Computed properties of In10Al2AsPSb10 (P1)

In10Al2AsPSb10 was derived from In5AlPSb5 (Cm; itself made from InSb by substitution) by replacing 50% of the P by As in an ordered pattern.

VASP relaxed the cell in LDA, with PBE PAW potentials (Al, P, As, In_d, Sb), a 450 eV cutoff, Gaussian smearing of 0.02 eV. A copy was also relaxed with the machine-learned potential MACE-MPA-0.

Computing times, on virtual CPUs of a shared server
Method | k-points | One run
LDA (VASP) | 3×2×3 | 4.1 min on 8 CPUs
MS2 (VASP) | 3×2×3 | 4.8 min on 12 CPUs
PBE0 (VASP) | 2×1×2 | 4.5 min on 12 CPUs
MACE-MPA-0 | n/a | under 1 s on 1 CPU
One run is the wall time to compute the 24-atom cell from scratch, at fixed geometry with those k-points, plus any analysis of its bands, orbitals and charges, which differs between methods.

The formation energy's elemental references include orthorhombic P.

The crystal is triclinic (P1). Its primitive cell in fractional coordinates:
a, b, c = 8.931, 9.989, 9.994 Å; α, β, γ = 95.75°, 116.59°, 102.9°
Al 0.0001 0.9959 0.0023
Al 0.4989 0.9944 0.0002
As 0.3123 0.5023 0.3735
P 0.8125 0.5027 0.3735
In 0.2527 0.6629 0.1739
In 0.7537 0.6581 0.1788
In 0.999 0.3526 0.3325
In 0.5102 0.353 0.3328
In 0.2499 0.0058 0.4966
In 0.7498 0.0033 0.4982
In 0.4936 0.662 0.657
In 0.9893 0.6574 0.6494
In 0.2507 0.3253 0.8389
In 0.751 0.3265 0.8384
Sb 0.563 0.498 0.8778
Sb 0.0624 0.4983 0.8748
Sb 0.8108 0.1538 0.0461
Sb 0.3131 0.1534 0.0476
Sb 0.0586 0.8333 0.2037
Sb 0.5617 0.8335 0.2037
Sb 0.0619 0.1764 0.5378
Sb 0.5641 0.1766 0.5378
Sb 0.3134 0.8376 0.7112
Sb 0.8174 0.8368 0.7136

At 0 K, MACE-MPA-0 finds no imaginary vibration at the zone centre.

Method | Formation energy (eV/atom) | Volume per atom (Å³) | Bulk modulus (GPa)
LDA | −0.096 | 31.52 | n/a
MACE-MPA-0 | −0.132 | 33.57 | 44

It has no band gap in LDA.